Relaxed structures: LaNbO4

In LaNbO4, one Nb atom in 4 was replaced by As, Se or Lu. All runs used one cell of 24 atoms, in which the atoms and the lattice relaxed.

LaNbO4 (C2/c), relaxed in HSE06:
{"group": "C2/c", "cell": {"a": 7.393, "b": 11.569, "c": 5.235, "beta": 131.72}, "sites": [["La", "4e", 0, 0.1284, 0.75], ["Nb", "4e", 0, 0.3925, 0.25], ["O", "8f", 0.1484, 0.2959, 0.1584], ["O", "8f", 0.2397, 0.4659, 0.6763]]}

As substituting for Nb in LaNbO4 (C2/c), 1 in 4, relaxed in HSE06 (doubtful: the cell's symmetry or starting geometry may have kept it from a lower structure):
24
Lattice="0.1292 -5.8446 3.7793 0.1292 5.8446 3.7793 -7.5639 0 0.2611" pbc="T T T"
O -2.396 -0.52 0.673
La -0.913 1.433 0.977
O -6.994 -0.52 1.543
O -4.36 0.558 2.497
O -1.207 3.372 2.518
O -5.019 -2.388 2.596
La -2.777 -1.46 2.913
Nb -2.715 4.38 2.933
Nb -6.546 -1.464 3.062
La -6.484 4.385 3.082
O -0.49 -2.473 3.216
O -1.178 0.449 3.249
O -4.242 3.456 3.399
O -3.177 -3.439 4.556
O -6.115 -0.468 4.574
O -6.835 2.437 4.619
Nb -0.784 1.446 4.757
As -4.566 -4.364 4.887
La -4.566 1.488 4.887
O -5.955 -3.439 5.218
O -3.017 -0.468 5.2
O -2.297 2.437 5.155
O -0.39 0.449 6.264
O -4.772 0.558 7.277

As substituting for Nb in LaNbO4 (C2/c), 1 in 4, relaxed in PBEsol (doubtful: the cell's symmetry or starting geometry may have kept it from a lower structure):
24
Lattice="0.1371 -5.7852 3.7718 0.1371 5.7852 3.7718 -7.5217 0 0.2434" pbc="T T T"
O -2.399 -0.496 0.693
La -0.906 1.42 0.973
O -6.935 -0.496 1.497
O -4.352 0.529 2.504
O -1.179 3.32 2.526
O -4.975 -2.378 2.596
La -2.753 -1.448 2.904
Nb -6.508 -1.434 3.04
La -6.444 4.337 3.058
O -0.496 -2.465 3.192
O -1.13 0.412 3.218
O -4.221 3.407 3.366
O -3.127 -3.385 4.551
O -6.093 -0.436 4.572
O -6.776 2.429 4.615
Nb -0.769 1.415 4.745
As -4.53 -4.324 4.867
La -4.53 1.477 4.867
O -2.283 2.429 5.119
O -5.933 -3.385 5.183
O -2.966 -0.436 5.162
O -0.408 0.412 6.272
Nb -2.551 -1.434 6.694
O -4.707 0.529 7.23

As substituting for Nb in LaNbO4 (C2/c), 1 in 4, relaxed in r2SCAN (doubtful: the cell's symmetry or starting geometry may have kept it from a lower structure):
24
Lattice="0.132 -5.8437 3.7897 0.132 5.8437 3.7897 -7.5777 0 0.2567" pbc="T T T"
O -2.406 -0.512 0.684
La -0.914 1.434 0.98
O -7 -0.512 1.532
O -4.377 0.552 2.503
O -1.201 3.361 2.533
O -5.024 -2.393 2.605
La -2.782 -1.461 2.922
Nb -2.715 4.384 2.941
Nb -6.56 -1.46 3.064
La -6.492 4.383 3.083
O -0.496 -2.482 3.216
O -1.163 0.434 3.251
O -4.251 3.45 3.401
O -3.178 -3.431 4.574
O -6.132 -0.457 4.588
O -6.84 2.445 4.638
Nb -0.782 1.442 4.769
As -4.571 -4.363 4.898
La -4.571 1.488 4.898
O -5.965 -3.431 5.221
O -3.01 -0.457 5.207
O -2.302 2.445 5.157
O -0.401 0.434 6.288
O -4.765 0.552 7.292

As substituting for Nb in LaNbO4 (C2/c), 1 in 4, relaxed in r2SCAN+rVV10 (doubtful: the cell's symmetry or starting geometry may have kept it from a lower structure):
24
Lattice="0.134 -5.8114 3.78 0.134 5.8114 3.78 -7.5515 0 0.2512" pbc="T T T"
O -2.405 -0.502 0.69
La -0.91 1.427 0.976
O -6.967 -0.502 1.514
O -4.37 0.542 2.498
O -1.189 3.335 2.535
O -5.003 -2.385 2.602
La -2.771 -1.453 2.916
Nb -2.7 4.364 2.935
Nb -6.538 -1.447 3.05
La -6.467 4.358 3.068
O -0.498 -2.476 3.198
O -1.142 0.42 3.236
O -4.236 3.426 3.382
O -3.159 -3.407 4.567
O -6.118 -0.446 4.577
O -6.81 2.439 4.632
Nb -0.776 1.43 4.756
As -4.552 -4.34 4.882
La -4.552 1.479 4.882
O -2.294 2.439 5.132
O -5.945 -3.407 5.197
O -2.986 -0.446 5.187
O -0.411 0.42 6.277
O -4.734 0.542 7.266

Se substituting for Nb in LaNbO4 (C2/c), 1 in 4, spin-polarized, relaxed in HSE06:
24
Lattice="0.2418 -5.8157 3.9023 0.2418 5.8157 3.9023 -7.3935 0 0.0413" pbc="T T T"
O -2.374 -0.505 0.703
Se -4.56 1.248 1.001
La -0.864 1.41 0.981
O -6.747 -0.505 1.299
O -4.903 -2.25 2.542
O -1.113 3.363 2.514
O -4.057 0.648 2.677
La -2.65 -1.472 2.941
Nb -6.406 -1.283 2.971
La -6.23 4.344 2.964
O -0.892 0.337 3.25
O -0.373 -2.453 3.35
O -3.976 3.566 3.363
O -3.039 -3.533 4.518
O -5.957 -0.408 4.586
O -6.607 2.368 4.561
Nb -0.622 1.248 4.883
La -4.319 1.563 4.904
O -2.68 -0.408 5.222
O -2.031 2.368 5.246
O -5.598 -3.533 5.29
O -0.352 0.337 6.516
Nb -2.231 -1.283 6.836
O -4.58 0.648 7.13

Se substituting for Nb in LaNbO4 (C2/c), 1 in 4, spin-polarized, relaxed in PBEsol:
24
Lattice="0.2794 -5.7288 3.9409 0.2794 5.7288 3.9409 -7.2366 0 -0.0393" pbc="T T T"
O -2.392 -0.464 0.751
Se -4.453 1.19 0.961
O -6.514 -0.464 1.17
O -4.751 -2.287 2.543
O -1.105 3.367 2.546
O -4.242 0.458 2.706
La -2.519 -1.479 2.934
Nb -6.17 -1.152 2.912
La -6.107 4.249 2.928
O -0.791 0.356 3.192
O -3.876 3.442 3.319
O -0.285 -2.362 3.356
O -6.42 2.344 4.515
O -2.886 -3.448 4.618
O -5.884 -0.358 4.654
La -0.555 -4.289 4.921
Nb -0.555 1.155 4.921
La -4.174 1.541 4.902
O -2.463 -0.358 5.149
O -5.462 -3.448 5.185
O -1.928 2.344 5.288
O -0.32 0.356 6.651
Nb -2.177 -1.152 6.891
O -4.105 0.458 7.097

Se substituting for Nb in LaNbO4 (C2/c), 1 in 4, spin-polarized, relaxed in r2SCAN:
24
Lattice="0.2472 -5.8128 3.9195 0.2472 5.8128 3.9195 -7.399 0 0.0315" pbc="T T T"
O -2.387 -0.499 0.713
Se -4.563 1.253 1
La -0.863 1.416 0.984
O -6.739 -0.499 1.286
O -1.114 3.359 2.531
O -4.896 -2.269 2.554
O -4.104 0.614 2.693
La -2.641 -1.476 2.95
Nb -6.396 -1.272 2.975
La -6.237 4.337 2.969
O -0.882 0.339 3.25
O -0.365 -2.453 3.356
O -3.982 3.544 3.364
O -3.026 -3.512 4.553
O -5.973 -0.398 4.613
O -6.603 2.378 4.572
Nb -0.616 1.241 4.903
La -4.315 1.56 4.919
O -2.657 -0.398 5.225
O -5.605 -3.512 5.285
O -2.028 2.378 5.266
O -0.349 0.339 6.557
Nb -2.235 -1.272 6.864
O -4.527 0.614 7.146

Se substituting for Nb in LaNbO4 (C2/c), 1 in 4, spin-polarized, relaxed in r2SCAN+rVV10:
24
Lattice="0.2616 -5.768 3.9279 0.2616 5.768 3.9279 -7.3346 0 0.0003" pbc="T T T"
O -2.386 -0.487 0.725
Se -4.519 1.228 0.982
La -0.851 1.423 0.982
O -6.651 -0.487 1.239
O -1.109 3.351 2.541
O -4.838 -2.276 2.552
O -4.168 0.55 2.693
La -2.593 -1.475 2.944
Nb -6.307 -1.224 2.947
La -6.183 4.293 2.948
O -0.845 0.347 3.226
O -3.938 3.492 3.34
O -0.332 -2.417 3.351
O -6.529 2.366 4.549
O -2.97 -3.478 4.586
O -5.941 -0.379 4.627
Nb -0.59 1.208 4.91
La -4.257 1.55 4.91
O -5.545 -3.478 5.234
O -2.573 -0.379 5.193
O -1.985 2.366 5.272
O -0.334 0.347 6.593
Nb -2.207 -1.224 6.873
O -4.347 0.55 7.127

Lu substituting for Nb in LaNbO4 (C2/c), 1 in 4, spin-polarized, relaxed in HSE06:
24
Lattice="0.249 -5.7849 3.9662 0.249 5.7849 3.9662 -7.4209 0 0.031" pbc="T T T"
O -2.662 -0.328 0.688
Lu -4.576 0.969 1.011
O -6.49 -0.328 1.334
O -1.258 3.498 2.613
O -4.886 -2.478 2.763
La -2.523 -1.422 2.937
O -4.377 0.157 2.947
Nb -6.178 -1.196 3.047
La -6.38 4.363 3.051
O -0.946 0.499 3.204
O -4.017 3.307 3.225
O -0.223 -2.287 3.344
O -2.806 -3.251 4.616
O -6.639 2.346 4.581
O -6.177 -0.39 4.772
La -0.616 -4.243 4.962
Nb -0.616 1.207 4.962
La -4.327 1.411 4.977
O -2.477 -0.39 5.182
O -5.847 -3.251 5.339
O -2.014 2.346 5.373
O -0.287 0.499 6.719
Nb -2.475 -1.196 6.908
O -4.277 0.157 7.008

Lu substituting for Nb in LaNbO4 (C2/c), 1 in 4, spin-polarized, relaxed in PBEsol:
24
Lattice="0.2598 -5.6899 3.9734 0.2598 5.6899 3.9734 -7.3152 0 0.0042" pbc="T T T"
O -2.627 -0.337 0.729
Lu -4.507 1.092 0.996
O -6.387 -0.337 1.263
O -4.802 -2.42 2.681
O -1.194 3.397 2.681
O -4.326 0.195 2.928
La -2.509 -1.472 2.957
Nb -6.119 -1.141 2.996
La -6.246 4.218 3.009
O -0.837 0.41 3.189
O -0.245 -2.293 3.28
O -3.953 3.27 3.284
O -2.7 -3.194 4.614
O -6.514 2.319 4.608
O -6.106 -0.35 4.765
La -0.59 -4.132 4.967
Nb -0.59 1.124 4.967
La -4.247 1.413 4.969
O -2.388 -0.35 5.173
O -5.794 -3.194 5.325
O -1.981 2.319 5.33
O -0.343 0.41 6.745
Nb -2.376 -1.141 6.942
O -4.169 0.195 7.011

Lu substituting for Nb in LaNbO4 (C2/c), 1 in 4, spin-polarized, relaxed in r2SCAN:
24
Lattice="0.2516 -5.755 3.9739 0.2516 5.755 3.9739 -7.4329 0 0.027" pbc="T T T"
O -2.667 -0.327 0.697
Lu -4.583 1.026 1.01
O -6.498 -0.327 1.324
O -1.244 3.457 2.641
O -4.888 -2.477 2.757
La -2.543 -1.437 2.949
O -4.392 0.172 2.937
Nb -6.199 -1.189 3.039
La -6.371 4.318 3.045
O -0.918 0.468 3.212
O -4.026 3.278 3.237
O -0.237 -2.298 3.327
O -6.637 2.348 4.603
O -2.8 -3.219 4.666
O -6.189 -0.381 4.777
La -0.615 -4.215 4.971
Nb -0.615 1.195 4.971
La -4.331 1.41 4.984
O -2.473 -0.381 5.191
O -5.862 -3.219 5.303
O -2.025 2.348 5.365
O -0.311 0.468 6.729
Nb -2.464 -1.189 6.929
O -4.271 0.172 7.032

Lu substituting for Nb in LaNbO4 (C2/c), 1 in 4, spin-polarized, relaxed in r2SCAN+rVV10:
24
Lattice="0.2549 -5.7203 3.9691 0.2549 5.7203 3.9691 -7.3923 0 0.0182" pbc="T T T"
O -2.658 -0.326 0.703
Lu -4.556 1.025 1.004
O -6.455 -0.326 1.305
O -1.221 3.42 2.643
O -4.866 -2.469 2.761
La -2.531 -1.435 2.94
O -4.376 0.174 2.932
Nb -6.178 -1.173 3.031
La -6.327 4.285 3.036
O -0.878 0.45 3.198
O -3.992 3.251 3.215
O -0.245 -2.3 3.315
O -6.591 2.342 4.602
O -2.781 -3.184 4.675
O -6.17 -0.371 4.775
La -0.605 -4.187 4.964
Nb -0.605 1.177 4.964
La -4.302 1.41 4.973
O -2.434 -0.371 5.17
O -5.822 -3.184 5.271
O -2.013 2.342 5.344
O -0.333 0.45 6.729
Nb -2.425 -1.173 6.914
O -4.227 0.174 7.013
